FeIr3 (P2/m)

The starting structure is a calculated one from the Alexandria database (agm003188511).

We optimised the atoms and lattice with plane-wave r2SCAN in our DFT code, keeping the symmetry. For comparison we relaxed it with the hybrid HSE06 (our DFT code) and PBEsol (our DFT code).

Computing times, on virtual CPUs of a shared AMD EPYC server
Method | k-points | One run
r2SCAN (our DFT code) | 14×9×5 | 2.3 min on 2 CPUs
PBEsol (our DFT code) | 14×9×5 | 93 s on 2 CPUs
MS1 (VASP) | 14×9×5 | not given
r2SCAN+rVV10 (our DFT code) | 14×9×5 | 78 s on 2 CPUs
HSE06 (our DFT code) | 11×7×4 | 81 s on 12 CPUs
PBEsol+DMFT (w2dynamics) | 18×10×10 | not given
One run is the wall time to compute the 8-atom cell from scratch, at fixed geometry with those k-points, plus any analysis of its bands, orbitals and charges, which differs between methods. DMFT's k-points and times are for primitive cells, which can have fewer atoms, and one run covers its bands and all the iterations of its loop.

To within 0.02 Å, the relaxed crystal has the higher symmetry Cmmm. In a test of crystals so near a higher symmetry, about one in twenty had stopped over 1 meV per atom short of its minimum. r2SCAN tends to overstate a metal's moments. HSE06 tends to make a metal's bands too wide and its moments too large, so a GGA is often nearer to measurement. The density of states is a broadened average over interpolated bands, and can be 20% or more from the value at the Fermi level itself. Bulk FeIr3 was computed with one antiparallel order, which can lower its symmetry. At its relaxed geometry under PBEsol, the parallel order ends about 145 meV per magnetic atom higher, and no other order was tried. That test may not hold for r2SCAN, which finds much larger moments.

The crystal is monoclinic (P2/m). Its 8-atom cell in fractional coordinates:
a, b, c = 2.712, 4.648, 8.943 Å; α, β, γ = 79.19°, 90°, 90°
Fe 0 0 0
Fe 0 0.5 0.5
Ir 0 0.25 0.25
Ir 0.5 0.75 0.25
Ir 0.5 0.5 0
Ir 0 0.75 0.75
Ir 0.5 0.25 0.75
Ir 0.5 0 0.5

Property | r2SCAN | HSE06 | PBEsol
Formation energy (eV/atom) | −0.092 | −0.180 | −0.041
Volume per atom (Å³) | 13.84 | 13.82 | 13.46
Bulk modulus (GPa) | n/a | n/a | 315
Density of states within 0.4 eV of E_F (states/eV per atom) | 0.81 | 0.54 | 1.03
Shear modulus (GPa) | n/a | n/a | 196
Debye temperature from elasticity (K) | n/a | n/a | 440

It has no band gap in r2SCAN, and the states at the Fermi level are mainly Ir d and Fe d. It has none in HSE06 either. The machine-learned potential SevenNet-l3i5 disagrees on the shear modulus, giving 129 GPa. Dynamical mean-field theory (PBEsol+DMFT in w2dynamics; U = 6.6 eV and J = 0.82 eV on Fe d) describes the paramagnet at 600 K. Such results depend on U and J. The paramagnet is a metal whose quasiparticles are damped, so its mass enhancement is rough. It has a mass enhancement of 2.2 and unscreened d moments of up to 1.7 μB.

At 0 K, r2SCAN finds no imaginary vibration at the zone centre.